Relaxed structures: CdSeO4

Films of CdSeO4 with (100) faces were cut to different thicknesses. Each has the bulk's composition, and bare surfaces. The in-plane lattice was held at the bulk's, and all atoms relaxed.

CdSeO4 (Pmn21), relaxed in r2SCAN (VASP):
{"group": "Pmn2_1", "cell": {"a": 6.62, "b": 4.954, "c": 4.981}, "sites": [["Cd", "2a", 0, 0.102, 0.2696], ["O", "2a", 0, 0.3277, 0.6617], ["O", "2a", 0, 0.6882, 0.0594], ["O", "4b", 0.196, 0.8067, 0.5871], ["Se", "2a", 0, 0.6514, 0.7307]]}

The (100) surface of CdSeO4 (Pmn21), 6.6 Å film, relaxed in r2SCAN (VASP):
12
Lattice="4.9528 0 0 0 4.9806 0 0 0 18.8917" pbc="T T F"
O 4.09 4.678 6.516
O 1.647 4.113 7.61
O 3.517 2.233 7.657
Se 3.279 3.868 7.691
Cd 0.474 1.024 7.899
O 3.89 4.526 9.124
O 1.063 2.036 9.767
Cd 4.479 3.514 10.993
Se 1.674 1.378 11.201
O 1.436 4.723 11.235
O 3.306 1.623 11.282
O 0.863 2.188 12.376

The (100) surface of CdSeO4 (Pmn21), 6.6 Å film, relaxed in PBEsol (VASP):
12
Lattice="4.9694 0 0 0 5.0012 0 0 0 18.8917" pbc="T T F"
O 4.129 4.717 6.527
O 1.657 4.131 7.591
O 3.548 2.241 7.652
Se 3.298 3.884 7.693
Cd 0.464 0.997 7.932
O 3.896 4.557 9.148
O 1.073 2.057 9.744
Cd 4.505 3.497 10.959
Se 1.671 1.384 11.198
O 1.421 4.741 11.24
O 3.313 1.631 11.3
O 0.84 2.216 12.364

The (100) surface of CdSeO4 (Pmn21), 9.9 Å film, relaxed in r2SCAN (VASP):
18
Lattice="4.9528 0 0 0 4.9806 0 0 0 22.1772" pbc="T T F"
O 4.074 4.671 6.487
O 3.469 2.23 7.62
O 1.637 4.146 7.62
Se 3.267 3.873 7.672
Cd 0.432 1.042 7.877
O 3.919 4.505 9.093
O 0.981 2.069 9.786
Se 1.724 1.331 11.089
O 3.337 1.634 11.089
Cd 4.386 3.625 11.089
O 1.487 4.684 11.089
O 0.981 2.069 12.391
O 3.919 4.505 13.084
Cd 0.432 1.042 14.3
Se 3.267 3.873 14.505
O 3.469 2.23 14.558
O 1.637 4.146 14.558
O 4.074 4.671 15.691

The (100) surface of CdSeO4 (Pmn21), 9.9 Å film, relaxed in PBEsol (VASP):
18
Lattice="4.9694 0 0 0 5.0012 0 0 0 22.1772" pbc="T T F"
O 4.103 4.709 6.511
O 3.49 2.238 7.629
O 1.641 4.167 7.626
Se 3.281 3.89 7.692
Cd 0.413 1.02 7.922
O 3.93 4.53 9.131
O 0.978 2.094 9.78
Se 1.728 1.335 11.089
O 3.352 1.637 11.089
Cd 4.412 3.613 11.089
O 1.481 4.7 11.089
O 0.978 2.094 12.397
O 3.93 4.53 13.046
Cd 0.413 1.02 14.256
O 3.49 2.238 14.549
Se 3.281 3.89 14.485
O 1.641 4.167 14.551
O 4.103 4.709 15.666

The (100) surface of CdSeO4 (Pmn21), 13.1 Å film, relaxed in r2SCAN (VASP):
24
Lattice="4.9528 0 0 0 4.9806 0 0 0 25.4628" pbc="T T F"
O 4.095 4.673 6.477
O 3.493 2.234 7.614
O 1.661 4.148 7.613
Se 3.29 3.876 7.666
Cd 0.457 1.045 7.857
O 3.944 4.512 9.084
O 0.997 2.064 9.766
Se 1.737 1.332 11.075
O 3.345 1.657 11.089
Cd 4.429 3.63 11.074
O 1.529 4.68 11.065
O 0.963 2.052 12.366
O 3.989 4.542 13.097
Cd 0.523 1.14 14.389
O 3.424 2.19 14.398
Se 3.216 3.823 14.388
O 1.608 4.148 14.374
O 3.956 4.554 15.697
O 1.008 2.022 16.378
Cd 4.495 3.536 17.606
Se 1.662 1.386 17.797
O 3.292 1.658 17.85
O 1.46 4.724 17.849
O 0.857 2.183 18.986

The (100) surface of CdSeO4 (Pmn21), 13.1 Å film, relaxed in PBEsol (VASP):
24
Lattice="4.9694 0 0 0 5.0012 0 0 0 25.4628" pbc="T T F"
O 4.135 4.71 6.509
O 3.522 2.242 7.628
O 1.672 4.169 7.622
Se 3.312 3.893 7.692
Cd 0.446 1.022 7.911
O 3.96 4.537 9.131
O 0.997 2.09 9.771
Se 1.739 1.338 11.088
O 3.359 1.664 11.109
Cd 4.458 3.621 11.085
O 1.526 4.696 11.072
O 0.952 2.071 12.383
O 4.018 4.572 13.08
Cd 0.512 1.12 14.378
O 3.444 2.196 14.391
Se 3.23 3.838 14.375
O 1.611 4.165 14.354
O 3.973 4.591 15.692
O 1.009 2.036 16.332
Cd 4.523 3.523 17.552
Se 1.658 1.392 17.771
O 3.298 1.668 17.841
O 1.448 4.742 17.835
O 0.835 2.21 18.953
